YNiIn (P63/mmc)

This crystal was built from YNiIn (P-62m) by relaxing it anew from a structure of space group P63/mmc.

How was it computed?
The geometry is from r2SCAN (VASP, 450 eV cutoff) under symmetry constraints. Values from PBEsol (VASP) and the machine-learned potential PET-OMat-S follow a separate relaxation.

Computing times, on virtual CPUs of a shared Intel Xeon server
Method | k-points | One run
r2SCAN (VASP) | 9×9×5 | not given
r2SCAN (GPAW) | 9×9×5 | 11 min on 8 CPUs
PBEsol (VASP) | 9×9×5 | not given
MS0 (VASP) | 9×9×5 | not given
PET-OMat-S | n/a | under 1 s on 1 CPU
PBEsol+DMFT (w2dynamics) | 10×10×6 | not given
One run is the wall time to compute the 6-atom cell from scratch, at fixed geometry with those k-points, plus any analysis of its bands, orbitals and charges, which differs between methods. DMFT's k-points and times are for primitive cells, which can have fewer atoms, and one run covers its bands and all the iterations of its loop.

A machine-learned potential finds that this structure, once disturbed, distorts and gains at least 73 meV per atom. The properties listed below are for a state with no moment on Ni. The density of states is a broadened average over interpolated bands, and can be 20% or more from the value at the Fermi level itself.

Where are the atoms?
data_YNiIn
_symmetry_space_group_name_H-M 'P63/mmc'
_symmetry_Int_Tables_number 194
_cell_length_a 4.562
_cell_length_b 4.562
_cell_length_c 6.848
_cell_angle_alpha 90
_cell_angle_beta 90
_cell_angle_gamma 120
loop_
_atom_site_label
_atom_site_fract_x
_atom_site_fract_y
_atom_site_fract_z
Ni1 0.3333 0.6667 0.25
Y1 0 0 0
In1 0.6667 0.3333 0.25

What does the calculation predict?
Method | Formation energy (eV/atom) | Volume per atom (Å³) | Bulk modulus (GPa) | Density of states at E_F (states/eV per atom)
r2SCAN | −0.473 | 20.57 | n/a | 0.62
PBEsol | −0.444 | 19.86 | n/a | 0.65
PET-OMat-S | −0.435 | 20.69 | 75 | n/a

It has no band gap in r2SCAN, and the states at the Fermi level are mainly Ni d and Y d. Dynamical mean-field theory (PBEsol+DMFT in w2dynamics; U = 8.5 eV and J = 0.93 eV on Ni d) describes the paramagnet at 600 K. Such results depend on U and J. The paramagnet is a Fermi liquid. It has a mass enhancement of 1.2 and no large unscreened d moment.

What is known of its stability?
At 0 K, PET-OMat-S finds it unstable, with imaginary vibration in a supercell of 48 atoms (down to 52i cm⁻¹). In r2SCAN another structure, of space group P-62m, lies 96 meV/atom lower.